Tetragonal La3Sc2In2N7 from first principles

This crystal was built from Y3Sc2In2N7 (I4/mmm; itself made from ScN by substitution) by replacing Y by La.

How was it computed?
Structure relaxed by r2SCAN in the program VASP. Relaxed separately: PBEsol (VASP) and the machine-learned potential PET-OMat-S.

Computing times, on virtual CPUs of a shared Intel Xeon server
Method | k-points | One run
r2SCAN (VASP) | 9×9×9 | 3.8 min on 16 CPUs
PBEsol (VASP) | 9×9×9 | 5.4 min on 8 CPUs
PET-OMat-S | n/a | under 1 s on 1 CPU
One run is the wall time to compute the 14-atom cell from scratch, at fixed geometry with those k-points, plus any analysis of its bands, orbitals and charges, which differs between methods.

A machine-learned potential finds that this structure, once disturbed, distorts and gains at least 21 meV per atom. The density of states is a broadened average over interpolated bands, and can be 20% or more from the value at the Fermi level itself.

Where are the atoms?
The crystal is tetragonal, I4/mmm (No. 139), with a = 3.515 Å, c = 34.463 Å. Its sites are N 4e (0, 0, 0.3008), 4e (0, 0, 0.1361), 4e (0, 0, 0.4270), 2a (0, 0, 0); Sc 4e (0, 0, 0.3645); La 4e (0, 0, 0.2056), 2b (0, 0, 1/2); In 4e (0, 0, 0.0716).

What is known of its stability?
At 0 K, PET-OMat-S finds it unstable, with imaginary vibration at the zone centre (down to 163i cm⁻¹).

What does the calculation predict?
Formation energy (eV/atom): r2SCAN gives −1.141, PBEsol gives −1.019, PET-OMat-S gives −0.940
Volume per atom (Å³): r2SCAN gives 15.21, PBEsol gives 14.83, PET-OMat-S gives 15.43
Density of states within 0.4 eV of E_F (states/eV per atom): r2SCAN gives 0.04, PBEsol gives 0.07

It has no band gap in r2SCAN.